Relaxed structures: BaLaPd2Sb2

In BaLaPd2Sb2, every Ba atom was replaced by Ca, Sr or Eu. Each began in the structure of BaLaPd2Sb2, and the atoms and the lattice relaxed within its symmetry.

BaLaPd2Sb2 (P-3m1), relaxed in PBEsol (our DFT code):
{"group": "P-3m1", "cell": {"a": 4.561, "c": 8.944}, "sites": [["Ba", "1a", 0, 0, 0], ["La", "1b", 0, 0, 0.5], ["Pd", "2d", "1/3", "2/3", 0.2764], ["Sb", "2d", "1/3", "2/3", 0.7321]]}

BaLaPd2Sb2 (P-3m1), relaxed in vdW-DF3-opt1 (Quantum ESPRESSO):
{"group": "P-3m1", "cell": {"a": 4.58, "c": 8.926}, "sites": [["Ba", "1a", 0, 0, 0], ["La", "1b", 0, 0, 0.5], ["Pd", "2d", "1/3", "2/3", 0.2762], ["Sb", "2d", "1/3", "2/3", 0.7332]]}

BaLaPd2Sb2 (P-3m1), relaxed in PBEsol+U (VASP):
{"group": "P-3m1", "cell": {"a": 4.557, "c": 8.963}, "sites": [["Ba", "1a", 0, 0, 0], ["La", "1b", 0, 0, 0.5], ["Pd", "2d", "1/3", "2/3", 0.2762], ["Sb", "2d", "1/3", "2/3", 0.7321]]}

BaLaPd2Sb2 (P-3m1), relaxed in HISS (our DFT code):
{"group": "P-3m1", "cell": {"a": 4.602, "c": 9.064}, "sites": [["Ba", "1a", 0, 0, 0], ["La", "1b", 0, 0, 0.5], ["Pd", "2d", "1/3", "2/3", 0.2753], ["Sb", "2d", "1/3", "2/3", 0.7312]]}

BaLaPd2Sb2 (P-3m1), relaxed in vdW-DF (SIESTA):
{"group": "P-3m1", "cell": {"a": 4.74, "c": 9.112}, "sites": [["Ba", "1a", 0, 0, 0], ["La", "1b", 0, 0, 0.5], ["Pd", "2d", "1/3", "2/3", 0.2831], ["Sb", "2d", "1/3", "2/3", 0.7358]]}

CaLaPd2Sb2 (P-3m1), relaxed in PBEsol+U (VASP):
{"group": "P-3m1", "cell": {"a": 4.526, "c": 8.111}, "sites": [["Ca", "1a", 0, 0, 0], ["La", "1b", 0, 0, 0.5], ["Pd", "2d", "1/3", "2/3", 0.235], ["Sb", "2d", "1/3", "2/3", 0.7503]]}

CaLaPd2Sb2 (P-3m1), relaxed in r2SCAN (our DFT code):
{"group": "P-3m1", "cell": {"a": 4.549, "c": 8.398}, "sites": [["Ca", "1a", 0, 0, 0], ["La", "1b", 0, 0, 0.5], ["Pd", "2d", "1/3", "2/3", 0.24], ["Sb", "2d", "1/3", "2/3", 0.7512]]}

CaLaPd2Sb2 (P-3m1), relaxed in HSE06 (our DFT code):
{"group": "P-3m1", "cell": {"a": 4.549, "c": 8.359}, "sites": [["Ca", "1a", 0, 0, 0], ["La", "1b", 0, 0, 0.5], ["Pd", "2d", "1/3", "2/3", 0.2393], ["Sb", "2d", "1/3", "2/3", 0.7487]]}

SrLaPd2Sb2 (P-3m1), relaxed in vdW-DF3-opt1 (Quantum ESPRESSO):
{"group": "P-3m1", "cell": {"a": 4.551, "c": 8.575}, "sites": [["La", "1b", 0, 0, 0.5], ["Pd", "2d", "1/3", "2/3", 0.2564], ["Sb", "2d", "1/3", "2/3", 0.7413], ["Sr", "1a", 0, 0, 0]]}

SrLaPd2Sb2 (P-3m1), relaxed in PBEsol+U (VASP):
{"group": "P-3m1", "cell": {"a": 4.53, "c": 8.644}, "sites": [["La", "1b", 0, 0, 0.5], ["Pd", "2d", "1/3", "2/3", 0.2601], ["Sb", "2d", "1/3", "2/3", 0.7402], ["Sr", "1a", 0, 0, 0]]}

SrLaPd2Sb2 (P-3m1), relaxed in HSE06 (our DFT code):
{"group": "P-3m1", "cell": {"a": 4.573, "c": 8.735}, "sites": [["La", "1b", 0, 0, 0.5], ["Pd", "2d", "1/3", "2/3", 0.2602], ["Sb", "2d", "1/3", "2/3", 0.7397], ["Sr", "1a", 0, 0, 0]]}

SrLaPd2Sb2 (P-3m1), relaxed in vdW-DF (SIESTA):
{"group": "P-3m1", "cell": {"a": 4.704, "c": 8.769}, "sites": [["La", "1b", 0, 0, 0.5], ["Pd", "2d", "1/3", "2/3", 0.266], ["Sb", "2d", "1/3", "2/3", 0.7447], ["Sr", "1a", 0, 0, 0]]}

EuLaPd2Sb2 (P-3m1), spin-polarized, relaxed in PBEsol+U (VASP):
{"group": "P-3m1", "cell": {"a": 4.526, "c": 8.512}, "sites": [["Eu", "1a", 0, 0, 0], ["La", "1b", 0, 0, 0.5], ["Pd", "2d", "1/3", "2/3", 0.2551], ["Sb", "2d", "1/3", "2/3", 0.7444]]}

EuLaPd2Sb2 (P-3m1), spin-polarized, relaxed in r2SCAN (our DFT code):
{"group": "P-3m1", "cell": {"a": 4.576, "c": 8.484}, "sites": [["Eu", "1a", 0, 0, 0], ["La", "1b", 0, 0, 0.5], ["Pd", "2d", "1/3", "2/3", 0.2493], ["Sb", "2d", "1/3", "2/3", 0.7481]]}

EuLaPd2Sb2 (P-3m1), spin-polarized, relaxed in HISS (our DFT code):
{"group": "P-3m1", "cell": {"a": 4.566, "c": 8.656}, "sites": [["Eu", "1a", 0, 0, 0], ["La", "1b", 0, 0, 0.5], ["Pd", "2d", "1/3", "2/3", 0.2576], ["Sb", "2d", "1/3", "2/3", 0.7432]]}

EuLaPd2Sb2 (P-3m1), spin-polarized, relaxed in HSE06 (our DFT code):
{"group": "P-3m1", "cell": {"a": 4.569, "c": 8.639}, "sites": [["Eu", "1a", 0, 0, 0], ["La", "1b", 0, 0, 0.5], ["Pd", "2d", "1/3", "2/3", 0.2572], ["Sb", "2d", "1/3", "2/3", 0.7435]]}

CaLaPd2Sb2 (P-3m1), held on the lattice of BaLaPd2Sb2, relaxed in PBEsol (our DFT code):
{"group": "P-3m1", "cell": {"a": 4.561, "c": 8.944}, "sites": [["Ca", "1a", 0, 0, 0], ["La", "1b", 0, 0, 0.5], ["Pd", "2d", "1/3", "2/3", 0.2525], ["Sb", "2d", "1/3", "2/3", 0.7452]]}

CaLaPd2Sb2 (P-3m1), held on the lattice of BaLaPd2Sb2, relaxed in PBEsol+U (VASP):
{"group": "P-3m1", "cell": {"a": 4.557, "c": 8.964}, "sites": [["Ca", "1a", 0, 0, 0], ["La", "1b", 0, 0, 0.5], ["Pd", "2d", "1/3", "2/3", 0.2532], ["Sb", "2d", "1/3", "2/3", 0.745]]}

CaLaPd2Sb2 (P-3m1), held on the lattice of BaLaPd2Sb2, relaxed in r2SCAN (our DFT code):
{"group": "P-3m1", "cell": {"a": 4.606, "c": 9.117}, "sites": [["Ca", "1a", 0, 0, 0], ["La", "1b", 0, 0, 0.5], ["Pd", "2d", "1/3", "2/3", 0.2549], ["Sb", "2d", "1/3", "2/3", 0.7472]]}

CaLaPd2Sb2 (P-3m1), held on the lattice of BaLaPd2Sb2, relaxed in HSE06 (our DFT code):
{"group": "P-3m1", "cell": {"a": 4.604, "c": 9.067}, "sites": [["Ca", "1a", 0, 0, 0], ["La", "1b", 0, 0, 0.5], ["Pd", "2d", "1/3", "2/3", 0.2532], ["Sb", "2d", "1/3", "2/3", 0.7443]]}
